Relaxed structures: Pb8Se5Te3

In Pb8Se5Te3, one Te atom in 9 (site 1 of 2) was replaced by S, As or Sb. All runs used one cell of 48 atoms, in which the atoms and the lattice relaxed.

Pb8Se5Te3 (C2/m), relaxed in r2SCAN:
{"group": "C2/m", "cell": {"a": 7.731, "b": 4.462, "c": 29.242, "beta": 95.05}, "sites": [["Pb", "4i", 0.0622, 0.5, 0.6866], ["Pb", "4i", 0.0649, 0, 0.1944], ["Pb", "4i", 0.1864, 0.5, 0.0594], ["Pb", "4i", 0.1892, 0, 0.5675], ["Se", "2a", 0, 0, 0], ["Se", "4i", 0.1244, 0, 0.3731], ["Se", "4i", 0.2487, 0, 0.7463], ["Te", "2d", 0, 0.5, 0.5], ["Te", "4i", 0.1244, 0.5, 0.8732]]}

Pb8Se5Te3 (C2/m), relaxed in PBEsol:
{"group": "C2/m", "cell": {"a": 7.63, "b": 4.401, "c": 28.876, "beta": 95.04}, "sites": [["Pb", "4i", 0.0622, 0.5, 0.6866], ["Pb", "4i", 0.0649, 0, 0.1945], ["Pb", "4i", 0.1864, 0.5, 0.0593], ["Pb", "4i", 0.1893, 0, 0.5676], ["Se", "2a", 0, 0, 0], ["Se", "4i", 0.1243, 0, 0.3731], ["Se", "4i", 0.2487, 0, 0.7463], ["Te", "2d", 0, 0.5, 0.5], ["Te", "4i", 0.1244, 0.5, 0.8732]]}

Pb8Se5Te3 (C2/m), relaxed in r2SCAN+rVV10:
{"group": "C2/m", "cell": {"a": 7.682, "b": 4.433, "c": 29.05, "beta": 95.05}, "sites": [["Pb", "4i", 0.0622, 0.5, 0.6866], ["Pb", "4i", 0.0649, 0, 0.1944], ["Pb", "4i", 0.1864, 0.5, 0.0593], ["Pb", "4i", 0.1893, 0, 0.5676], ["Se", "2a", 0, 0, 0], ["Se", "4i", 0.1243, 0, 0.3731], ["Se", "4i", 0.2487, 0, 0.7463], ["Te", "2d", 0, 0.5, 0.5], ["Te", "4i", 0.1244, 0.5, 0.8732]]}

Pb8Se5Te3 (started in C2/m), relaxed in HSE06:
{"group": "R-3m", "cell": {"a": 4.454, "c": 87.298}, "sites": [["Pb", "6c", 0, 0, 0.0647], ["Pb", "6c", 0, 0, 0.1891], ["Pb", "6c", 0, 0, 0.3135], ["Pb", "6c", 0, 0, 0.4378], ["Se", "3a", 0, 0, 0], ["Se", "6c", 0, 0, 0.1244], ["Se", "6c", 0, 0, 0.2488], ["Te", "3b", 0, 0, 0.5], ["Te", "6c", 0, 0, 0.3756]]}

S substituting for Te (site 1 of 2) in Pb8Se5Te3 (C2/m), 1 in 9, relaxed in r2SCAN:
48
Lattice="6.6696 -3.8486 0.0002 6.6717 3.8521 0.0009 2.2263 1.2866 29.0301" pbc="T T T"
Pb 8.887 -2.566 1.635
Pb 6.67 1.28 1.635
Pb 11.106 1.274 1.674
Te 6.675 -1.275 3.643
Te 11.127 -1.266 3.636
Te 8.91 2.576 3.638
Pb 4.445 -0.008 5.594
Pb 8.889 -0.001 5.593
Pb 13.335 0.003 5.595
Se 11.131 1.299 7.347
Se 8.902 -2.553 7.351
Se 6.682 1.294 7.351
Pb 6.668 -1.285 9.074
Pb 4.443 2.561 9.076
Pb 8.888 2.567 9.076
Se 4.455 0.014 10.841
Se 8.907 0.014 10.842
Se 13.352 0.011 10.842
Pb 2.226 1.279 12.558
Pb 6.668 1.287 12.559
Pb 11.111 1.281 12.557
Te 11.125 -1.271 14.543
Te 8.904 2.577 14.543
Te 6.679 -1.273 14.558
Pb 4.446 -0.001 16.504
Pb 8.882 -0.005 16.503
Pb 6.669 3.847 16.505
Se 8.878 -2.54 18.26
Se 6.681 1.269 18.258
Se 11.155 1.312 18.262
Pb 6.649 -1.303 19.959
Pb 4.443 2.556 20.004
Pb 8.883 2.565 20.004
Se 4.395 0.044 21.757
Se 8.976 0.053 21.766
Se 6.68 3.799 21.753
Pb 8.781 -2.516 23.49
Pb 6.66 1.142 23.506
Pb 11.18 1.317 23.455
S 6.7 -1.251 25.384
Te 11.126 -1.272 25.355
Te 8.904 2.578 25.355
Pb 4.559 -0.076 27.196
Pb 8.737 -0.092 27.162
Pb 13.333 0.12 27.209
Se 2.279 1.267 28.957
Se 11.103 1.281 28.972
Se 6.68 1.354 28.954

S substituting for Te (site 1 of 2) in Pb8Se5Te3 (C2/m), 1 in 9, relaxed in PBEsol:
48
Lattice="6.5829 -3.7976 -0.0002 6.5855 3.8021 -0.0004 2.1938 1.2668 28.6654" pbc="T T T"
Pb 2.195 1.266 1.627
Pb 6.584 1.268 1.627
Pb 10.974 1.27 1.633
Te 6.575 -1.269 3.583
Te 10.973 -1.252 3.582
Te 8.789 2.532 3.582
Pb 4.387 0.001 5.533
Pb 8.776 0.001 5.533
Pb 6.584 3.8 5.533
Se 8.778 -2.528 7.248
Se 6.585 1.27 7.248
Se 10.975 1.272 7.242
Pb 6.583 -1.266 8.97
Pb 4.388 2.531 8.969
Pb 8.777 2.534 8.969
Se 4.39 0.004 10.696
Se 8.78 0.005 10.695
Se 6.587 3.803 10.696
Pb 2.195 1.265 12.407
Pb 6.584 1.269 12.406
Pb 10.971 1.268 12.405
Te 6.584 -1.264 14.365
Te 10.973 -1.262 14.356
Te 8.78 2.537 14.356
Pb 4.386 0 16.312
Pb 8.777 0.001 16.311
Pb 6.583 3.799 16.311
Se 8.76 -2.519 18.023
Se 6.585 1.249 18.023
Se 10.991 1.281 18.022
Pb 6.582 -1.265 19.745
Pb 4.388 2.533 19.752
Pb 8.778 2.535 19.752
Se 4.334 0.034 21.477
Se 8.834 0.036 21.477
Se 6.585 3.738 21.477
Pb 8.666 -2.467 23.198
Pb 6.584 1.141 23.198
Pb 11.085 1.334 23.198
S 6.583 -1.265 25.033
Te 4.39 2.534 25.031
Te 8.779 2.537 25.031
Pb 4.502 -0.065 26.855
Pb 8.663 -0.064 26.855
Pb 13.167 0.136 26.854
Se 2.246 1.239 28.584
Se 10.922 1.241 28.584
Se 6.584 1.328 28.584

S substituting for Te (site 1 of 2) in Pb8Se5Te3 (C2/m), 1 in 9, relaxed in r2SCAN+rVV10:
48
Lattice="6.6287 -3.8253 0 6.6302 3.8278 -0.0001 2.2097 1.2757 28.8376" pbc="T T T"
Pb 2.211 1.276 1.632
Pb 6.63 1.277 1.632
Pb 11.05 1.278 1.657
Te 6.621 -1.279 3.606
Te 11.049 -1.264 3.606
Te 8.848 2.548 3.606
Pb 4.419 0 5.565
Pb 8.84 0.002 5.566
Pb 13.258 0.003 5.565
Se 8.837 -2.549 7.294
Se 6.629 1.276 7.294
Se 11.05 1.278 7.289
Pb 6.631 -1.273 9.023
Pb 4.42 2.55 9.023
Pb 8.838 2.554 9.023
Se 4.418 0.002 10.76
Se 8.84 0.002 10.76
Se 6.63 3.826 10.76
Pb 2.213 1.275 12.481
Pb 6.63 1.28 12.481
Pb 11.047 1.276 12.481
Te 4.419 2.552 14.442
Te 8.839 2.552 14.442
Te 6.628 -1.275 14.455
Pb 4.419 0 16.407
Pb 8.838 0.001 16.406
Pb 6.63 3.827 16.407
Se 8.816 -2.537 18.133
Se 6.629 1.251 18.133
Se 11.07 1.29 18.133
Pb 6.629 -1.274 19.851
Pb 4.42 2.552 19.875
Pb 8.84 2.553 19.874
Se 4.361 0.034 21.606
Se 8.897 0.035 21.606
Se 6.629 3.76 21.606
Pb 8.731 -2.487 23.336
Pb 6.63 1.151 23.336
Pb 11.159 1.34 23.336
S 6.629 -1.275 25.187
Te 4.42 2.551 25.181
Te 8.839 2.553 25.181
Pb 4.535 -0.066 27.016
Pb 8.724 -0.065 27.016
Pb 13.259 0.135 27.016
Se 2.26 1.247 28.757
Se 10.999 1.248 28.757
Se 6.63 1.334 28.757

S substituting for Te (site 1 of 2) in Pb8Se5Te3 (C2/m), 1 in 9, relaxed in HSE06:
48
Lattice="6.66 -3.845 0.0002 6.6619 3.8482 0.0042 2.2302 1.2979 29.016" pbc="T T T"
Pb 2.215 1.278 1.628
Pb 6.664 1.279 1.63
Pb 11.097 1.266 1.67
Te 11.113 -1.257 3.644
Te 8.897 2.584 3.65
Te 6.67 -1.262 3.653
Pb 4.443 -0.008 5.581
Pb 8.881 0.001 5.578
Pb 6.662 3.85 5.581
Se 8.893 -2.539 7.357
Se 6.675 1.305 7.358
Se 11.118 1.311 7.356
Pb 6.663 -1.282 9.058
Pb 4.441 2.559 9.062
Pb 8.879 2.565 9.063
Se 4.452 0.027 10.851
Se 8.897 0.027 10.852
Se 13.336 0.024 10.853
Pb 2.227 1.28 12.543
Pb 6.663 1.29 12.545
Pb 11.097 1.282 12.544
Te 11.111 -1.259 14.545
Te 8.894 2.587 14.546
Te 6.67 -1.261 14.56
Pb 4.445 -0.002 16.48
Pb 8.872 -0.002 16.481
Pb 6.661 3.845 16.484
Se 8.861 -2.523 18.259
Se 6.672 1.276 18.258
Se 11.141 1.324 18.259
Pb 6.65 -1.309 19.927
Pb 4.44 2.551 19.986
Pb 8.869 2.559 19.988
Se 4.377 0.066 21.766
Se 8.964 0.065 21.766
Se 6.673 3.801 21.756
Pb 11.151 1.303 23.433
Pb 8.803 -2.536 23.453
Pb 6.653 1.152 23.499
Te 11.112 -1.255 25.353
S 6.683 -1.221 25.411
Te 8.896 2.589 25.354
Pb 8.721 -0.093 27.141
Pb 4.583 -0.082 27.161
Pb 13.324 0.125 27.198
Se 2.267 1.292 28.963
Se 11.107 1.305 28.978
Se 6.677 1.372 28.952

As substituting for Te (site 1 of 2) in Pb8Se5Te3 (C2/m), 1 in 9, relaxed in r2SCAN:
48
Lattice="6.6479 -3.8561 0.0017 6.6363 3.836 0.0054 2.2274 1.2927 29.1459" pbc="T T T"
Pb 2.21 1.273 1.629
Pb 6.634 1.271 1.631
Pb 11.066 1.264 1.661
Te 6.653 -1.287 3.66
Te 4.424 2.548 3.658
Te 8.844 2.555 3.661
Pb 4.425 -0.008 5.609
Pb 8.853 -0.015 5.614
Pb 6.634 3.834 5.612
Se 2.215 1.278 7.374
Se 6.641 1.274 7.376
Se 11.071 1.268 7.384
Pb 6.646 -1.289 9.12
Pb 11.075 -1.294 9.123
Pb 8.857 2.553 9.123
Se 4.433 -0.007 10.874
Se 8.859 -0.011 10.877
Se 13.286 -0.015 10.879
Pb 8.867 -2.566 12.63
Pb 6.651 1.278 12.631
Pb 11.08 1.275 12.633
Te 6.648 -1.288 14.588
Te 4.43 2.561 14.598
Te 8.857 2.556 14.6
Pb 4.441 0.008 16.599
Pb 8.874 0.002 16.6
Pb 6.652 3.847 16.602
Se 2.232 1.274 18.305
Se 6.645 1.294 18.308
Se 11.06 1.262 18.307
Pb 6.663 -1.275 20.094
Pb 4.449 2.575 20.12
Pb 8.872 2.574 20.122
Se 4.44 0.004 21.793
Se 8.859 -0.008 21.798
Se 6.649 3.844 21.796
Pb 8.727 -2.467 23.633
Pb 6.663 1.111 23.633
Pb 11.24 1.373 23.639
As 6.659 -1.279 25.452
Te 11.084 -1.285 25.454
Te 8.867 2.56 25.455
Pb 4.593 -0.085 27.268
Pb 8.722 -0.087 27.272
Pb 13.295 0.172 27.271
Se 6.652 1.29 29.109
Se 11.082 1.277 29.106
Se 8.865 5.123 29.11

As substituting for Te (site 1 of 2) in Pb8Se5Te3 (C2/m), 1 in 9, relaxed in PBEsol:
48
Lattice="6.5632 -3.8129 0.0038 6.5438 3.7792 0.0084 2.2077 1.2772 28.7833" pbc="T T T"
Pb 6.548 1.25 1.62
Pb 10.92 1.237 1.632
Pb 2.182 1.256 1.616
Te 6.563 -1.278 3.612
Te 4.363 2.518 3.609
Te 8.73 2.511 3.613
Pb 4.371 -0.011 5.547
Pb 8.74 -0.022 5.555
Pb 6.545 3.78 5.552
Se 10.925 1.242 7.291
Se 2.185 1.263 7.279
Se 6.553 1.253 7.283
Pb 6.566 -1.277 9.009
Pb 4.371 2.524 9.012
Pb 8.741 2.513 9.016
Se 4.377 -0.007 10.737
Se 8.746 -0.016 10.742
Se 13.113 -0.026 10.745
Pb 10.933 1.246 12.478
Pb 2.197 1.269 12.469
Pb 6.566 1.258 12.473
Te 6.567 -1.274 14.412
Te 4.375 2.527 14.415
Te 8.743 2.518 14.419
Pb 4.389 0 16.4
Pb 8.757 -0.011 16.402
Pb 6.563 3.792 16.405
Se 10.93 1.245 18.084
Se 2.199 1.268 18.079
Se 6.564 1.263 18.083
Pb 6.58 -1.267 19.857
Pb 4.389 2.533 19.87
Pb 8.755 2.527 19.874
Se 4.37 0.014 21.528
Se 8.772 -0.001 21.534
Se 6.564 3.771 21.533
Pb 8.631 -2.452 23.335
Pb 6.58 1.102 23.335
Pb 11.085 1.335 23.342
As 6.58 -1.267 25.136
Te 10.947 -1.277 25.137
Te 8.755 2.522 25.138
Pb 4.532 -0.08 26.941
Pb 8.623 -0.087 26.944
Pb 13.127 0.145 26.949
Se 10.928 1.245 28.738
Se 2.225 1.264 28.732
Se 6.574 1.288 28.736

As substituting for Te (site 1 of 2) in Pb8Se5Te3 (C2/m), 1 in 9, relaxed in HSE06:
48
Lattice="6.654 -3.8396 -0.0033 6.656 3.8431 -0.0062 2.1977 1.2697 28.9671" pbc="T T T"
Pb 2.216 1.28 1.615
Pb 6.653 1.28 1.611
Pb 11.089 1.282 1.634
Te 6.658 -1.277 3.629
Te 4.433 2.551 3.628
Te 8.863 2.564 3.625
Pb 4.432 -0.005 5.565
Pb 8.87 0 5.563
Pb 13.303 0.001 5.559
Se 2.212 1.276 7.323
Se 6.648 1.279 7.32
Se 11.086 1.28 7.321
Pb 6.647 -1.284 9.056
Pb 4.429 2.558 9.056
Pb 8.866 2.557 9.052
Se 4.428 -0.003 10.807
Se 8.865 -0.003 10.804
Se 6.648 3.838 10.804
Pb 8.861 -2.562 12.546
Pb 6.646 1.274 12.546
Pb 11.083 1.278 12.542
Te 6.644 -1.284 14.497
Te 4.428 2.557 14.503
Te 8.865 2.559 14.5
Pb 4.426 -0.004 16.492
Pb 8.864 -0.002 16.488
Pb 6.645 3.838 16.489
Se 2.219 1.269 18.191
Se 6.645 1.289 18.188
Se 11.07 1.271 18.183
Pb 6.642 -1.285 19.97
Pb 11.078 -1.283 19.988
Pb 8.861 2.556 19.988
Se 4.423 -0.006 21.662
Se 8.859 -0.005 21.66
Se 6.642 3.836 21.659
Pb 8.704 -2.479 23.485
Pb 6.639 1.098 23.485
Pb 11.226 1.362 23.478
As 6.637 -1.288 25.293
Te 4.419 2.553 25.293
Te 8.856 2.554 25.29
Pb 4.569 -0.096 27.099
Pb 8.706 -0.093 27.1
Pb 13.291 0.168 27.092
Se 2.199 1.267 28.926
Se 6.633 1.273 28.923
Se 11.067 1.269 28.918

Sb substituting for Te (site 1 of 2) in Pb8Se5Te3 (C2/m), 1 in 9, relaxed in r2SCAN:
48
Lattice="6.6691 -3.8687 0.0025 6.652 3.8391 0.0045 2.2326 1.2872 29.1983" pbc="T T T"
Se 4.438 -0.027 0.011
Se 8.889 -0.014 0.007
Se 13.304 -0.021 0.016
Pb 2.213 1.271 1.692
Pb 6.648 1.27 1.694
Pb 11.095 1.258 1.69
Te 6.669 -1.295 3.699
Te 4.43 2.552 3.697
Te 8.865 2.551 3.7
Pb 4.436 -0.012 5.649
Pb 8.876 -0.023 5.654
Pb 6.648 3.835 5.651
Se 8.886 -2.589 7.403
Se 6.657 1.27 7.403
Se 11.099 1.261 7.412
Pb 6.664 -1.3 9.146
Pb 8.879 2.549 9.15
Pb 4.438 2.561 9.147
Se 4.442 -0.008 10.892
Se 8.882 -0.018 10.895
Se 13.322 -0.028 10.897
Pb 2.226 1.285 12.642
Pb 6.668 1.273 12.644
Pb 11.108 1.264 12.646
Te 6.667 -1.297 14.598
Te 11.109 -1.306 14.608
Te 8.88 2.553 14.608
Pb 4.457 -0.002 16.604
Pb 8.899 -0.011 16.603
Pb 6.669 3.846 16.606
Se 2.237 1.276 18.304
Se 6.664 1.29 18.306
Se 11.091 1.256 18.306
Pb 6.685 -1.289 20.104
Pb 4.467 2.567 20.101
Pb 8.901 2.57 20.103
Se 4.467 -0.015 21.78
Se 8.877 -0.022 21.789
Se 13.33 -0.004 21.785
Pb 8.846 -2.532 23.602
Pb 6.69 1.202 23.601
Pb 11.184 1.306 23.6
Sb 6.677 -1.292 25.496
Te 11.116 -1.299 25.499
Te 8.89 2.554 25.499
Pb 8.829 -0.052 27.4
Pb 4.523 -0.048 27.396
Pb 13.331 0.058 27.401

Sb substituting for Te (site 1 of 2) in Pb8Se5Te3 (C2/m), 1 in 9, relaxed in PBEsol:
48
Lattice="6.5808 -3.8245 0.0024 6.5588 3.7865 0.0048 2.2019 1.2714 28.8356" pbc="T T T"
Se 4.38 -0.02 0.01
Se 13.133 -0.035 0.015
Pb 10.943 1.235 1.668
Pb 2.184 1.254 1.672
Pb 6.557 1.252 1.674
Te 6.572 -1.288 3.652
Te 4.368 2.522 3.657
Te 8.748 2.509 3.659
Pb 4.375 -0.014 5.584
Pb 8.756 -0.027 5.592
Pb 6.556 3.783 5.587
Se 10.948 1.238 7.322
Se 2.188 1.262 7.316
Se 6.567 1.25 7.319
Pb 6.575 -1.286 9.032
Pb 4.375 2.525 9.032
Pb 8.754 2.514 9.035
Se 4.386 -0.008 10.762
Se 8.766 -0.022 10.764
Se 6.566 3.789 10.764
Pb 10.954 1.242 12.479
Pb 2.195 1.267 12.477
Pb 6.575 1.255 12.479
Te 6.583 -1.282 14.424
Te 4.384 2.531 14.426
Te 8.765 2.518 14.429
Pb 4.393 -0.004 16.394
Pb 8.773 -0.017 16.394
Pb 6.572 3.794 16.397
Se 10.957 1.243 18.088
Se 2.205 1.269 18.081
Se 6.582 1.263 18.084
Pb 6.588 -1.279 19.845
Pb 4.393 2.53 19.84
Pb 8.767 2.528 19.842
Se 4.399 -0.009 21.516
Se 8.782 -0.013 21.528
Se 13.153 -0.023 21.52
Pb 8.724 -2.52 23.289
Pb 6.581 1.191 23.29
Pb 11.013 1.276 23.28
Sb 6.588 -1.279 25.18
Te 10.965 -1.285 25.182
Te 8.771 2.514 25.182
Pb 4.45 -0.037 27.062
Pb 8.723 -0.047 27.076
Pb 13.153 0.036 27.068
Se 10.953 1.241 28.836

Sb substituting for Te (site 1 of 2) in Pb8Se5Te3 (C2/m), 1 in 9, relaxed in r2SCAN+rVV10:
48
Lattice="6.6283 -3.8449 0.0035 6.6098 3.8129 0.0055 2.2228 1.2788 29.0264" pbc="T T T"
Se 4.412 -0.023 0.011
Se 8.83 -0.018 0.01
Se 13.227 -0.026 0.018
Pb 11.023 1.247 1.68
Pb 2.197 1.263 1.676
Pb 6.605 1.261 1.679
Te 6.629 -1.288 3.678
Te 4.405 2.536 3.678
Te 8.814 2.532 3.681
Pb 4.407 -0.013 5.615
Pb 8.821 -0.024 5.621
Pb 13.233 -0.035 5.62
Se 2.207 1.272 7.362
Se 6.62 1.263 7.365
Se 11.034 1.252 7.373
Pb 6.623 -1.292 9.09
Pb 11.037 -1.302 9.096
Pb 8.821 2.531 9.096
Se 4.421 -0.007 10.832
Se 8.833 -0.018 10.835
Se 6.617 3.816 10.834
Pb 2.214 1.275 12.565
Pb 6.627 1.264 12.568
Pb 11.039 1.254 12.571
Te 6.632 -1.288 14.517
Te 4.418 2.547 14.524
Te 8.831 2.536 14.527
Pb 4.431 -0.004 16.506
Pb 8.843 -0.014 16.507
Pb 6.627 3.821 16.508
Se 11.031 1.249 18.205
Se 2.227 1.271 18.201
Se 6.629 1.278 18.204
Pb 6.644 -1.283 19.982
Pb 4.436 2.547 19.981
Pb 8.844 2.547 19.984
Se 4.44 -0.012 21.656
Se 8.832 -0.02 21.663
Se 13.253 -0.011 21.662
Pb 8.79 -2.522 23.457
Pb 6.645 1.194 23.456
Pb 11.114 1.293 23.457
Sb 6.639 -1.286 25.347
Te 11.051 -1.293 25.351
Te 8.838 2.536 25.35
Pb 8.777 -0.052 27.237
Pb 4.492 -0.046 27.234
Pb 13.249 0.049 27.24

Sb substituting for Te (site 1 of 2) in Pb8Se5Te3 (C2/m), 1 in 9, relaxed in HSE06:
48
Lattice="6.6671 -3.847 -0.0017 6.6689 3.8502 -0.0037 2.2112 1.2761 29.0524" pbc="T T T"
Se 4.445 -0.017 0.006
Se 8.9 0.008 0.003
Se 13.321 0.012 0.003
Pb 2.221 1.281 1.68
Pb 6.665 1.284 1.678
Pb 11.11 1.284 1.665
Te 6.669 -1.28 3.674
Te 4.441 2.559 3.674
Te 8.882 2.568 3.673
Pb 4.441 0.002 5.611
Pb 8.884 -0.002 5.611
Pb 6.668 3.846 5.609
Se 2.217 1.28 7.361
Se 6.662 1.281 7.359
Se 11.109 1.283 7.364
Pb 6.66 -1.286 9.094
Pb 11.108 -1.279 9.09
Pb 8.89 2.564 9.09
Se 4.44 -0.003 10.842
Se 8.885 -0.001 10.84
Se 13.33 0.001 10.838
Pb 8.882 -2.564 12.575
Pb 6.664 1.278 12.575
Pb 11.112 1.285 12.572
Te 6.662 -1.285 14.524
Te 4.441 2.564 14.533
Te 8.887 2.565 14.531
Pb 4.439 0 16.512
Pb 8.89 0.001 16.509
Pb 6.665 3.844 16.51
Se 2.23 1.273 18.213
Se 6.663 1.295 18.211
Se 11.095 1.274 18.209
Pb 6.664 -1.284 20.004
Pb 4.44 2.562 19.989
Pb 8.885 2.564 19.987
Se 4.455 -0.015 21.68
Se 8.869 -0.011 21.679
Se 13.328 0.019 21.676
Pb 8.814 -2.531 23.475
Pb 6.659 1.201 23.475
Pb 11.173 1.319 23.47
Sb 6.658 -1.287 25.371
Te 4.436 2.561 25.37
Te 8.881 2.561 25.368
Pb 4.5 -0.043 27.257
Pb 8.815 -0.042 27.26
Pb 13.326 0.071 27.254
